Relaxed structures: InGaSe2

In InGaSe2, a fraction x of the Se atoms was replaced by S. Every composition used one cell of 8 atoms with 4 of these sites, and the atoms and the lattice relaxed.

InGaSe2 (I4/mcm), unstable to distortion according to a learned potential, relaxed in r2SCAN (VASP):
{"group": "I4/mcm", "cell": {"a": 8.119, "c": 6.331}, "sites": [["Ga", "4b", 0, 0.5, 0.25], ["In", "4a", 0, 0, 0.25], ["Se", "8h", 0.161, 0.339, 0.5]]}

InGaSeS (Ima2), unstable to distortion according to a learned potential, relaxed in PBEsol (VASP):
{"group": "Ima2", "cell": {"a": 6.162, "b": 7.805, "c": 7.793}, "sites": [["Ga", "4a", 0, 0, 0.745], ["In", "4a", 0, 0, 0.2476], ["S", "4b", 0.25, 0.1546, 0.5902], ["Se", "4b", 0.25, 0.6711, 0.4171]]}

In2Ga2SeS3 (Fmm2), unstable to distortion according to a learned potential, relaxed in PBEsol (VASP):
{"group": "Fmm2", "cell": {"a": 6.115, "b": 11.005, "c": 10.877}, "sites": [["Ga", "8d", 0.2463, 0, 0.9974], ["In", "8b", 0.25, 0.25, 0.249], ["S", "4a", 0, 0, 0.3415], ["S", "8c", 0, 0.1583, 0.9977], ["Se", "4a", 0, 0, 0.6701]]}

InGaS2 (I4/mcm), unstable to distortion according to a learned potential, relaxed in PBEsol (VASP):
{"group": "I4/mcm", "cell": {"a": 7.664, "c": 6.063}, "sites": [["Ga", "4b", 0, 0.5, 0.25], ["In", "4a", 0, 0, 0.25], ["S", "8h", 0.1598, 0.3402, 0.5]]}
